Crystal record: Cu2Al2Se2TeS (P1)

Cu2Al2Se2TeS was modelled from CuAlSeTe (Cc) by replacing 50% of the Te by S in an ordered pattern.

Method
VASP relaxed the cell in r2SCAN, with PBE PAW potentials (Al, S, Cu, Se, Te), a 500 eV cutoff, Gaussian smearing of 0.02 eV. That geometry also served for the hybrid HSE06 (VASP). A copy was also relaxed with PBEsol (VASP).

Computing times, on virtual CPUs of a shared AMD EPYC server
Method | k-points | One run
r2SCAN (VASP) | 5×5×4 | not given
PBEsol (VASP) | 5×5×4 | not given
MS2 (GPAW) | 5×5×4 | 3.9 min on 8 CPUs
MS0 (VASP) | 5×5×4 | not given
HSE12 (VASP) | 3×3×3 | not given
HSE06 (VASP) | 3×3×3 | not given
One run is the wall time to compute the 8-atom cell from scratch, at fixed geometry with those k-points, plus any analysis of its bands, orbitals and charges, which differs between methods. Semilocal runs correct the energies, forces and stresses of HSE12 (VASP) and HSE06 (VASP) for a coarse k-mesh, and a single run's time leaves them out.

Spin-orbit coupling is left out of the properties listed below, though the crystal holds Te. The formation energy's elemental references include the S8 molecule. The HSE06 k-mesh is coarse, which can put its gap about 0.05 eV off.

Properties
Property | Method and value
Band gap (eV) | r2SCAN gives 1.45, HSE06 gives 2.18, PBEsol gives 0.95
Formation energy (eV/atom) | r2SCAN gives −0.705, PBEsol gives −0.560
Volume per atom (Å³) | r2SCAN gives 22.07, PBEsol gives 21.73
Bulk modulus (GPa) | r2SCAN gives 70, PBEsol gives 72
Harmonic-mean electron mass (m_e) | r2SCAN gives 0.207, HSE06 gives 0.209, PBEsol gives 0.151

In r2SCAN the gap is direct; the valence edge is mainly Cu d.

Stability
At 0 K, PBEsol finds no imaginary vibration at the zone centre. Its r2SCAN energy of mixing from CuAlSeTe and CuAlSeS in the Cc structure is +18 meV/atom.

Structure
The crystal is triclinic (P1). Its primitive cell in POSCAR format:
Cu2Al2Se2TeS
1.0
3.9801 -3.9794 -0.0408
3.9871 3.9865 0.0095
-3.9403 0.0318 5.5788
Al Cu Se S Te
2 2 2 1 1
Direct
0.6621 0.3962 0.514
0.3857 0.609 0.9859
0.879 0.1486 0.9746
0.1204 0.8984 0.5246
0.7648 0.5073 0.2496
0.5137 0.7546 0.7496
0.0147 0.2722 0.7498
0.2538 0.0079 0.2503